Crystal record: Mn2Fe5Ni (P4mm)

This crystal was derived from Mn2Fe5Co (P4mm; itself made from MnFe3 by substitution) by replacing Co by Ni.

Structure relaxed by PBEsol in our DFT code. Also run on that structure: the hybrid HSE06 (our DFT code) and MGGAC (VASP). Relaxed separately: the machine-learned potential MACE-MPA-0.

Computing times, on virtual CPUs of a shared AMD EPYC server
Method | k-points | One run
PBEsol (our DFT code) | 13×13×3 | 83 s on 1 CPU
MGGAC (VASP) | 13×13×3 | not given
r2SCAN (Quantum ESPRESSO) | 13×13×3 | not given
HSE06 (our DFT code) | 11×11×3 | 69 s on 12 CPUs
MACE-MPA-0 | n/a | under 1 s on 1 CPU
PBEsol+DMFT (w2dynamics) | 16×16×4 | not given
One run is the wall time to compute the 8-atom cell from scratch, at fixed geometry with those k-points, plus any analysis of its bands, orbitals and charges, which differs between methods. DMFT's k-points and times are for primitive cells, which can have fewer atoms, and one run covers its bands and all the iterations of its loop.

The formation energy's elemental references include antiferromagnetic fcc Mn. HSE06 tends to make a metal's bands too wide and its moments too large, so a GGA is often nearer to measurement. MGGAC is a meta-GGA whose exchange comes from a model hole and depends on the kinetic energy density alone. The density of states is a broadened average over interpolated bands, and can be 20% or more from the value at the Fermi level itself. Bulk Mn2Fe5Ni was computed with parallel spins. At its relaxed geometry under PBEsol, the lower of two antiparallel starts ends within 15 meV per magnetic atom, so the true order is left open.

Formation energy (eV/atom): PBEsol gives 0.070, MACE-MPA-0 gives 0.059
Spin moment per atom (μB): PBEsol gives 1.83, HSE06 gives 2.74, MGGAC gives 2.37
Volume per atom (Å³): PBEsol gives 10.90, MACE-MPA-0 gives 11.73
Bulk modulus (GPa): MACE-MPA-0 gives 130
Density of states at E_F (states/eV per atom): PBEsol gives 1.14, HSE06 gives 0.45, MGGAC gives 0.70

It has no band gap in PBEsol, and the states at the Fermi level are mainly Fe d and Mn d. It has none in HSE06 either. Dynamical mean-field theory (PBEsol+DMFT in w2dynamics; U = 6.6 eV and J = 0.82 eV on Fe d; U = 6 eV and J = 0.76 eV on Mn d; U = 8.5 eV and J = 0.93 eV on Ni d) describes the paramagnet at 600 K. Such results depend on U and J. The paramagnet is a bad metal, in which d electrons of Mn and Fe scatter too strongly to form quasiparticles, so it has no mass enhancement. It has unscreened d moments of up to 2.8 μB.

At 0 K, MACE-MPA-0 finds no imaginary vibration in a supercell of 32 atoms. In PBEsol it is unstable against its elements.

The crystal is tetragonal (P4mm). Its primitive cell in POSCAR format:
Mn2Fe5Ni
1.0
2.7904 0 0
0 2.7904 0
0 0 11.2008
Mn Fe Ni
2 5 1
Direct
0.5 0.5 0.2486
0.5 0.5 0.7542
0 0 0.3726
0 0 0.1263
0.5 0.5 0.0007
0 0 0.877
0.5 0.5 0.4962
0 0 0.6244